Relaxed structures: TaMoSe3Te

The amount of Sb in TaMoSe3Te was varied, by putting it in place of one Se atom (site 2 of 3) in cells of 54, 24 and 12 atoms. In each cell the atoms and the lattice relaxed.

TaMoSe3Te (P3m1), relaxed in LDA (GPAW):
{"group": "P3m1", "cell": {"a": 3.358, "c": 12.936}, "sites": [["Mo", "1b", "1/3", "2/3", 0.7444], ["Se", "1b", "1/3", "2/3", 0.3905], ["Se", "1c", "2/3", "1/3", 0.6195], ["Se", "1c", "2/3", "1/3", 0.8694], ["Ta", "1c", "2/3", "1/3", 0.2636], ["Te", "1b", "1/3", "2/3", 0.1126]]}

Sb substituting for Se (site 2 of 3) in TaMoSe3Te (P3m1), 3.7% Sb, relaxed in rev-vdW-DF2 (VASP) (doubtful: the cells may differ in a second way, such as a distortion that only some of them made, so their differences needn't come from the stated change):
{"group": "R3m", "cell": {"a": 10.244, "c": 40.091}, "sites": [["Mo", "3a", 0, 0, 0.1962], ["Mo", "3a", 0, 0, 0.5297], ["Mo", "3a", 0, 0, 0.8625], ["Mo", "18c", 0.0004, 0.3336, 0.1961], ["Sb", "3a", 0, 0, 0.9736], ["Se", "3a", 0, 0, 0.3122], ["Se", "3a", 0, 0, 0.6515], ["Se", "9b", 0.1108, 0.5554, 0.4884], ["Se", "9b", 0.111, 0.5555, 0.9037], ["Se", "9b", 0.111, 0.222, 0.4886], ["Se", "9b", 0.111, 0.222, 0.9034], ["Se", "9b", 0.1111, 0.2222, 0.5705], ["Se", "9b", 0.1111, 0.5556, 0.8219], ["Se", "18c", 0.0008, 0.3297, 0.3157], ["Ta", "9b", 0.0946, 0.5473, 0.3566], ["Ta", "9b", 0.104, 0.2081, 0.3571], ["Ta", "9b", 0.1092, 0.2183, 0.0246], ["Te", "3a", 0, 0, 0.0739], ["Te", "3a", 0, 0, 0.4099], ["Te", "3a", 0, 0, 0.7363], ["Te", "18c", 0.0026, 0.3351, 0.0731]]}

Sb substituting for Se (site 2 of 3) in TaMoSe3Te (P3m1), 8.33% Sb, relaxed in rev-vdW-DF2 (VASP):
{"group": "P3m1", "cell": {"a": 6.802, "c": 13.489}, "sites": [["Mo", "1a", 0, 0, 0.7461], ["Mo", "3d", 0.5003, 0.0006, 0.7461], ["Sb", "1a", 0, 0, 0.4139], ["Se", "1c", "2/3", "1/3", 0.6236], ["Se", "1c", "2/3", "1/3", 0.8681], ["Se", "3d", 0.0008, 0.5004, 0.3838], ["Se", "3d", 0.1667, 0.3335, 0.8681], ["Se", "3d", 0.1668, 0.3336, 0.6244], ["Ta", "1c", "2/3", "1/3", 0.2626], ["Ta", "3d", 0.1609, 0.3218, 0.2571], ["Te", "1a", 0, 0, 0.1076], ["Te", "3d", 0.0009, 0.5004, 0.1132]]}

Sb substituting for Se (site 2 of 3) in TaMoSe3Te (P3m1), 16.7% Sb, relaxed in rev-vdW-DF2 (VASP):
12
Lattice="1.6913 -2.9294 0 -3.3826 0 0 0 0 -27.4485" pbc="T T T"
Se 0 -1.953 -25.434
Mo -1.691 -0.976 -23.783
Se 0 -1.953 -22.133
Se -1.691 -0.976 -19.068
Ta 0 -1.953 -17.39
Te -1.691 -0.976 -15.401
Se 0 -1.953 -12.119
Mo -1.691 -0.976 -10.469
Se 0 -1.953 -8.815
Sb -1.691 -0.976 -5.503
Ta 0 -1.953 -3.268
Te -1.691 -0.976 -1.308

Sb substituting for Se (site 2 of 3) in TaMoSe3Te (P3m1), 16.7% Sb, relaxed in LDA (GPAW):
12
Lattice="1.6564 -2.8689 0 -3.3127 0 0 0 0 -26.8348" pbc="T T T"
Se 0 -1.913 -24.888
Mo -1.656 -0.956 -23.256
Se 0 -1.913 -21.624
Se -1.656 -0.956 -18.674
Ta 0 -1.913 -17.008
Te -1.656 -0.956 -15.019
Se 0 -1.913 -11.856
Mo -1.656 -0.956 -10.224
Se 0 -1.913 -8.588
Sb -1.656 -0.956 -5.405
Ta 0 -1.913 -3.203
Te -1.656 -0.956 -1.264
